Computed properties of MnPdNi2 (P4/mmm)

This crystal was derived from FePtNi2 (P4/mmm) by replacing Fe by Mn, then replacing Pt by Pd.

How was it computed?
Structure relaxed by r2SCAN in our DFT code. Relaxed separately: the hybrid HSE06 (our DFT code) and PBEsol (our DFT code).

Computing times, on virtual CPUs of a shared AMD EPYC server
Method | k-points | One run
r2SCAN (our DFT code) | 10×10×10 | 61 s on 1 CPU
r2SCAN (VASP) | 10×10×10 | not given
PBEsol (our DFT code) | 10×10×10 | 47 s on 1 CPU
r2SCAN+SOC (VASP) | 10×10×10 | not given
r2SCAN-L (VASP) | 10×10×10 | not given
r2SCAN+rVV10 (our DFT code) | 10×10×10 | 42 s on 1 CPU
HISS (our DFT code) | 8×8×8 | 39 s on 6 CPUs
HSE06 (our DFT code) | 8×8×8 | 48 s on 6 CPUs
RPA@PBEsol (VASP) | n/a | not given
PBEsol+DMFT (w2dynamics) | 18×18×18 | not given
One run is the wall time to compute the 4-atom cell from scratch, at fixed geometry with those k-points, plus any analysis of its bands, orbitals and charges, which differs between methods. The RPA's time for a cell covers about twenty starts of its program, on the primitive cell and several k-meshes, which count as one run. DMFT's k-points and times are for primitive cells, which can have fewer atoms, and one run covers its bands and all the iterations of its loop.

r2SCAN tends to overstate a metal's moments. The formation energy's elemental references include antiferromagnetic fcc Mn. HSE06 tends to make a metal's bands too wide and its moments too large, so a GGA is often nearer to measurement. The density of states is a broadened average over interpolated bands, and can be 20% or more from the value at the Fermi level itself. The spins were started parallel, and another order may lie lower.

Where are the atoms?
The crystal is tetragonal (P4/mmm). Its primitive cell in JSON:
{"lattice_angstrom": [[3.6904, 0.0, 0.0], [0.0, 3.6904, 0.0], [0.0, 0.0, 3.6635]], "species": ["Mn", "Ni", "Ni", "Pd"], "fractional": [[0.0, 0.0, 0.0], [0.0, 0.5, 0.5], [0.5, 0.0, 0.5], [0.5, 0.5, 0.0]]}

What does the calculation predict?
Property | r2SCAN | HSE06 | PBEsol
Formation energy (eV/atom) | −0.224 | −0.383 | −0.077
Spin moment per atom (μB) | 1.37 | 1.50 | 1.18
Volume per atom (Å³) | 12.47 | 13.34 | 12.00
Bulk modulus (GPa) | n/a | 128 | 192
Density of states at E_F (states/eV per atom) | 0.52 | 0.30 | 1.02
Shear modulus (GPa) | n/a | n/a | 96

It has no band gap in r2SCAN. It has none in HISS or HSE06 either. r2SCAN in the program GPAW has no result, as it didn't converge within the allowed steps. Dynamical mean-field theory (PBEsol+DMFT in w2dynamics; U = 6 eV and J = 0.76 eV on Mn d; U = 8.5 eV and J = 0.93 eV on Ni d; U = 5.1 eV and J = 0.7 eV on Pd d) describes the paramagnet at 600 K. Such results depend on U and J. The paramagnet is a metal whose carriers scatter off the localised d electrons of Mn, so no mass enhancement is given. It has unscreened d moments of up to 3.7 μB.

What is known of its stability?
At 0 K, r2SCAN finds no imaginary vibration at the zone centre. The RPA's numerical error is about 5 meV per atom in a crystal with a clear gap and 15 in one without (40 in a magnetic metal), or at times three times that, so it doesn't resolve smaller differences. Its formation energies count from magnetic elements whose own energies can be 0.1 to 0.2 eV per atom off. In RPA@PBEsol (VASP), at the r2SCAN geometry and so with some strain energy, this crystal's formation energy from the elements is −0.185 eV/atom.